Relaxed structures: LiNbO3

In LiNbO3, every Nb atom was replaced by Ta or Bi. Each began in the structure of LiNbO3, and the atoms and the lattice relaxed within its symmetry.

LiNbO3 (R-3c), unstable to distortion according to a learned potential, relaxed in r2SCAN (VASP):
{"group": "R-3c", "cell": {"a": 5.185, "c": 13.684}, "sites": [["Li", "6a", 0, 0, 0.25], ["Nb", "6b", 0, 0, 0], ["O", "18e", 0, 0.3785, 0.25]]}

LiNbO3 (R-3c), unstable to distortion according to a learned potential, relaxed in LDA (SIESTA):
{"group": "R-3c", "cell": {"a": 5.147, "c": 13.543}, "sites": [["Li", "6a", 0, 0, 0.25], ["Nb", "6b", 0, 0, 0], ["O", "18e", 0, 0.3759, 0.25]]}

LiTaO3 (R-3c), unstable to distortion according to a learned potential, relaxed in r2SCAN (VASP):
{"group": "R-3c", "cell": {"a": 5.187, "c": 13.7}, "sites": [["Li", "6a", 0, 0, 0.25], ["O", "18e", 0, 0.3785, 0.25], ["Ta", "6b", 0, 0, 0]]}

LiTaO3 (R-3c), unstable to distortion according to a learned potential, relaxed in LDA (SIESTA):
{"group": "R-3c", "cell": {"a": 5.136, "c": 13.515}, "sites": [["Li", "6a", 0, 0, 0.25], ["O", "18e", 0, 0.3771, 0.25], ["Ta", "6b", 0, 0, 0]]}

LiBiO3 (R-3c), relaxed in LDA (SIESTA):
{"group": "R-3c", "cell": {"a": 5.41, "c": 14.082}, "sites": [["Bi", "6b", 0, 0, 0], ["Li", "6a", 0, 0, 0.25], ["O", "18e", 0, 0.3459, 0.75]]}

LiBiO3 (R-3c), held on the lattice of LiNbO3, relaxed in r2SCAN (VASP):
{"group": "R-3c", "cell": {"a": 5.185, "c": 13.684}, "sites": [["Bi", "6b", 0, 0, 0], ["Li", "6a", 0, 0, 0.25], ["O", "18e", 0, 0.3452, 0.75]]}

LiBiO3 (R-3c), held on the lattice of LiNbO3, relaxed in LDA (SIESTA):
{"group": "R-3c", "cell": {"a": 5.147, "c": 13.542}, "sites": [["Bi", "6b", 0, 0, 0], ["Li", "6a", 0, 0, 0.25], ["O", "18e", 0, 0.3363, 0.75]]}
